Relaxed structures: Rb3AuI2

In Rb3AuI2, every I atom was replaced by Cl or Br. Each began in the structure of Rb3AuI2, and the atoms and the lattice relaxed within its symmetry.

Rb3AuI2 (I4/mmm), relaxed in HSE06 (VASP):
{"group": "I4/mmm", "cell": {"a": 5.214, "c": 22.072}, "sites": [["Au", "2b", 0, 0, 0.5], ["I", "4e", 0, 0, 0.1667], ["Rb", "2a", 0, 0, 0], ["Rb", "4e", 0, 0, 0.3362]]}

Rb3AuI2 (I4/mmm), relaxed in PBEsol (VASP):
{"group": "I4/mmm", "cell": {"a": 5.086, "c": 21.491}, "sites": [["Au", "2b", 0, 0, 0.5], ["I", "4e", 0, 0, 0.1673], ["Rb", "2a", 0, 0, 0], ["Rb", "4e", 0, 0, 0.3377]]}

Rb3AuI2 (I4/mmm), relaxed in AM05 (Quantum ESPRESSO):
{"group": "I4/mmm", "cell": {"a": 5.202, "c": 21.995}, "sites": [["Au", "2b", 0, 0, 0.5], ["I", "4e", 0, 0, 0.1666], ["Rb", "2a", 0, 0, 0], ["Rb", "4e", 0, 0, 0.3374]]}

Rb3AuI2 (I4/mmm), relaxed in MS1 (VASP):
{"group": "I4/mmm", "cell": {"a": 5.236, "c": 22.147}, "sites": [["Au", "2b", 0, 0, 0.5], ["I", "4e", 0, 0, 0.1668], ["Rb", "2a", 0, 0, 0], ["Rb", "4e", 0, 0, 0.3369]]}

Rb3AuCl2 (I4/mmm), relaxed in PBEsol (VASP):
{"group": "I4/mmm", "cell": {"a": 4.706, "c": 19.963}, "sites": [["Au", "2b", 0, 0, 0.5], ["Cl", "4e", 0, 0, 0.1667], ["Rb", "2a", 0, 0, 0], ["Rb", "4e", 0, 0, 0.3296]]}

Rb3AuCl2 (I4/mmm), relaxed in r2SCAN (VASP):
{"group": "I4/mmm", "cell": {"a": 4.758, "c": 20.18}, "sites": [["Au", "2b", 0, 0, 0.5], ["Cl", "4e", 0, 0, 0.1666], ["Rb", "2a", 0, 0, 0], ["Rb", "4e", 0, 0, 0.3296]]}

Rb3AuCl2 (I4/mmm), relaxed in AM05 (Quantum ESPRESSO):
{"group": "I4/mmm", "cell": {"a": 4.797, "c": 20.352}, "sites": [["Au", "2b", 0, 0, 0.5], ["Cl", "4e", 0, 0, 0.1673], ["Rb", "2a", 0, 0, 0], ["Rb", "4e", 0, 0, 0.3293]]}

Rb3AuCl2 (I4/mmm), relaxed in MS1 (VASP):
{"group": "I4/mmm", "cell": {"a": 4.832, "c": 20.495}, "sites": [["Au", "2b", 0, 0, 0.5], ["Cl", "4e", 0, 0, 0.1672], ["Rb", "2a", 0, 0, 0], ["Rb", "4e", 0, 0, 0.329]]}

Rb3AuBr2 (I4/mmm), relaxed in PBEsol (VASP):
{"group": "I4/mmm", "cell": {"a": 4.848, "c": 20.587}, "sites": [["Au", "2b", 0, 0, 0.5], ["Br", "4e", 0, 0, 0.1664], ["Rb", "2a", 0, 0, 0], ["Rb", "4e", 0, 0, 0.3326]]}

Rb3AuBr2 (I4/mmm), relaxed in AM05 (Quantum ESPRESSO):
{"group": "I4/mmm", "cell": {"a": 4.951, "c": 21.027}, "sites": [["Au", "2b", 0, 0, 0.5], ["Br", "4e", 0, 0, 0.1666], ["Rb", "2a", 0, 0, 0], ["Rb", "4e", 0, 0, 0.3323]]}

Rb3AuBr2 (I4/mmm), relaxed in MS1 (VASP):
{"group": "I4/mmm", "cell": {"a": 4.981, "c": 21.159}, "sites": [["Au", "2b", 0, 0, 0.5], ["Br", "4e", 0, 0, 0.1667], ["Rb", "2a", 0, 0, 0], ["Rb", "4e", 0, 0, 0.332]]}

Rb3AuBr2 (I4/mmm), held on the lattice of Rb3AuI2, relaxed in HSE06 (VASP):
{"group": "I4/mmm", "cell": {"a": 5.214, "c": 22.072}, "sites": [["Au", "2b", 0, 0, 0.5], ["Br", "4e", 0, 0, 0.1678], ["Rb", "2a", 0, 0, 0], ["Rb", "4e", 0, 0, 0.3302]]}

Rb3AuBr2 (I4/mmm), held on the lattice of Rb3AuI2, relaxed in PBEsol (VASP):
{"group": "I4/mmm", "cell": {"a": 5.086, "c": 21.492}, "sites": [["Au", "2b", 0, 0, 0.5], ["Br", "4e", 0, 0, 0.1668], ["Rb", "2a", 0, 0, 0], ["Rb", "4e", 0, 0, 0.3319]]}

Rb3AuBr2 (I4/mmm), held on the lattice of Rb3AuI2, relaxed in r2SCAN (VASP):
{"group": "I4/mmm", "cell": {"a": 5.156, "c": 21.791}, "sites": [["Au", "2b", 0, 0, 0.5], ["Br", "4e", 0, 0, 0.1668], ["Rb", "2a", 0, 0, 0], ["Rb", "4e", 0, 0, 0.3319]]}

Rb3AuBr2 (I4/mmm), held on the lattice of Rb3AuI2, relaxed in AM05 (Quantum ESPRESSO):
{"group": "I4/mmm", "cell": {"a": 5.202, "c": 21.997}, "sites": [["Au", "2b", 0, 0, 0.5], ["Br", "4e", 0, 0, 0.1673], ["Rb", "2a", 0, 0, 0], ["Rb", "4e", 0, 0, 0.3313]]}

Rb3AuBr2 (I4/mmm), held on the lattice of Rb3AuI2, relaxed in MS1 (VASP):
{"group": "I4/mmm", "cell": {"a": 5.236, "c": 22.147}, "sites": [["Au", "2b", 0, 0, 0.5], ["Br", "4e", 0, 0, 0.1674], ["Rb", "2a", 0, 0, 0], ["Rb", "4e", 0, 0, 0.3309]]}
